Relaxed structures: La2SnI2

Sheets with different numbers of (0001) layers were taken from layered La2SnI2, stacked as in the bulk. Indices refer to the conventional cell of the ordered crystal (P-3m1). Each sheet stands free in vacuum, and its atoms and in-plane lattice relaxed.

A sheet of La2SnI2 (P-3m1), 1 layer, relaxed in HSE06+D3 (VASP):
5
Lattice="4.627 0 0 -2.3135 4.0071 0 0 0 20.5856" pbc="T T F"
I 0 2.671 6.538
La 2.314 1.336 8.502
Sn 0 0 10.293
La 0 2.671 12.083
I 2.314 1.336 14.048

A sheet of La2SnI2 (P-3m1), 1 layer, relaxed in rVV10 (our DFT code):
5
Lattice="4.6527 0 0 -2.3263 4.0293 0 0 0 20.5856" pbc="T T F"
I 0 2.686 6.479
La 2.326 1.343 8.472
Sn 0 0 10.293
La 0 2.686 12.114
I 2.326 1.343 14.107

A sheet of La2SnI2 (P-3m1), 1 layer, relaxed in r2SCAN+D3(BJ) (our DFT code):
5
Lattice="4.6308 0 0 -2.3154 4.0104 0 0 0 20.5856" pbc="T T F"
I 0 2.674 6.516
La 2.315 1.337 8.493
Sn 0 0 10.293
La 0 2.674 12.092
I 2.315 1.337 14.07

A sheet of La2SnI2 (P-3m1), 2 layers, relaxed in HSE06+D3 (VASP):
10
Lattice="4.628 0 0 -2.314 4.0079 0 0 0 31.3872" pbc="T T F"
I 0 2.672 6.408
La 2.314 1.336 8.372
Sn 0 0 10.162
La 0 2.672 11.951
I 2.314 1.336 13.905
I 0 2.672 17.482
La 2.314 1.336 19.436
Sn 0 0 21.225
La 0 2.672 23.016
I 2.314 1.336 24.979

A sheet of La2SnI2 (P-3m1), 2 layers, relaxed in rVV10 (our DFT code):
10
Lattice="4.6572 0 0 -2.3286 4.0333 0 0 0 31.3872" pbc="T T F"
I 0 2.689 6.472
La 2.329 1.344 8.462
Sn 0 0 10.281
La 0 2.689 12.099
I 2.329 1.344 14.08
I 0 2.689 17.307
La 2.329 1.344 19.289
Sn 0 0 21.106
La 0 2.689 22.925
I 2.329 1.344 24.916

A sheet of La2SnI2 (P-3m1), 2 layers, relaxed in r2SCAN+D3(BJ) (our DFT code):
10
Lattice="4.6331 0 0 -2.3165 4.0123 0 0 0 31.3872" pbc="T T F"
I 0 2.675 6.475
La 2.317 1.337 8.451
Sn 0 0 10.249
La 0 2.675 12.046
I 2.317 1.337 14.01
I 0 2.675 17.378
La 2.317 1.337 19.341
Sn 0 0 21.138
La 0 2.675 22.936
I 2.317 1.337 24.912

A sheet of La2SnI2 (P-3m1), 3 layers, relaxed in HSE06+D3 (VASP):
15
Lattice="4.6275 0 0 -2.3138 4.0075 0 0 0 42.1888" pbc="T T F"
I 0 2.672 6.277
La 2.314 1.336 8.241
Sn 0 0 10.031
La 0 2.672 11.819
I 2.314 1.336 13.773
I 0 2.672 17.352
La 2.314 1.336 19.306
Sn 0 0 21.094
La 0 2.672 22.883
I 2.314 1.336 24.837
I 0 2.672 28.415
La 2.314 1.336 30.37
Sn 0 0 32.158
La 0 2.672 33.948
I 2.314 1.336 35.912

A sheet of La2SnI2 (P-3m1), 3 layers, relaxed in rVV10 (our DFT code):
15
Lattice="4.6593 0 0 -2.3296 4.0351 0 0 0 42.1888" pbc="T T F"
I 0 2.69 6.473
La 2.33 1.345 8.462
Sn 0 0 10.28
La 0 2.69 12.097
I 2.33 1.345 14.077
I 0 2.69 17.298
La 2.33 1.345 19.278
Sn 0 0 21.094
La 0 2.69 22.911
I 2.33 1.345 24.891
I 0 2.69 28.111
La 2.33 1.345 30.092
Sn 0 0 31.908
La 0 2.69 33.727
I 2.33 1.345 35.716

A sheet of La2SnI2 (P-3m1), 3 layers, relaxed in r2SCAN+D3(BJ) (our DFT code):
15
Lattice="4.6356 0 0 -2.3178 4.0146 0 0 0 42.1888" pbc="T T F"
I 0 2.676 6.47
La 2.318 1.338 8.444
Sn 0 0 10.241
La 0 2.676 12.037
I 2.318 1.338 13.997
I 0 2.676 17.341
La 2.318 1.338 19.3
Sn 0 0 21.094
La 0 2.676 22.889
I 2.318 1.338 24.848
I 0 2.676 28.192
La 2.318 1.338 30.152
Sn 0 0 31.947
La 0 2.676 33.745
I 2.318 1.338 35.719
